Crystal record: TiWCN (Pmn21)

This crystal was built from NbWCN (Pmn21; itself made from WN by substitution) by replacing Nb by Ti.

How was it computed?
We optimised the atoms and lattice with plane-wave r2SCAN in our DFT code, keeping the symmetry. For comparison we relaxed it with PBEsol (our DFT code).

Computing times, on virtual CPUs of a shared AMD EPYC server
Method | k-points | One run
r2SCAN (our DFT code) | 13×7×8 | 71 s on 1 CPU
PBEsol (our DFT code) | 13×7×8 | 44 s on 1 CPU
OFR2 (VASP) | 13×7×8 | not given
LAK (VASP) | 13×7×8 | not given
HSE06 (our DFT code) | 11×6×7 | 94 s on 4 CPUs
HSEsol (our DFT code) | 11×6×7 | 1.7 min on 4 CPUs
One run is the wall time to compute the 8-atom cell from scratch, at fixed geometry with those k-points, plus any analysis of its bands, orbitals and charges, which differs between methods.

The formation energy's elemental references include diamond-cubic C. The resistivity is only the part that phonons cause in a perfect, ordered crystal, by the Boltzmann equation with harmonic phonons and no thermal expansion. In tests, half of 74 compounds measured 1.1 to 2 times r2SCAN's value, or 1.2 to 2.1 times PBEsol's, in part from their defects. A quarter measured more, carbides often several times as much, and a few about a third less than was computed. Spin-orbit coupling is left out, and can matter with W: in tests with Ta, W, Re, Ir and Pt, leaving it out put the resistivity 4 to 36% low. With a mean free path under about 3 nm a real metal's resistivity begins to saturate. That is left out, and may be why PBEsol puts titanium's and vanadium's about 25% high. Vanadium's is 60% high in r2SCAN, which makes its coupling too strong. The mean over directions is the inverse of the mean conductivity, and is near a polycrystal's value.

Where are the atoms?
The crystal is orthorhombic, Pmn21 (No. 31), with a = 2.887 Å, b = 5.569 Å, c = 5.043 Å. Its sites are C 2a (0, 0.008, 0.331); N 2a (0, 0.492, 0.335); Ti 2a (0, 0.252, 0); W 2a (0, 0.755, 0.001).

What does the calculation predict?
Property | r2SCAN | PBEsol
Formation energy (eV/atom) | −0.734 | −0.747
Volume per atom (Å³) | 10.14 | 9.97
Resistivity from phonons at 300 K (mean over directions), in μΩ cm | n/a | 65.4
Bulk modulus (GPa) | n/a | 329

It has no band gap in r2SCAN, and the states at the Fermi level are mainly Ti d and W d. It has none in HSE06 or HSEsol either.

What is known of its stability?
At 0 K, r2SCAN finds no imaginary vibration in a supercell of 128 atoms.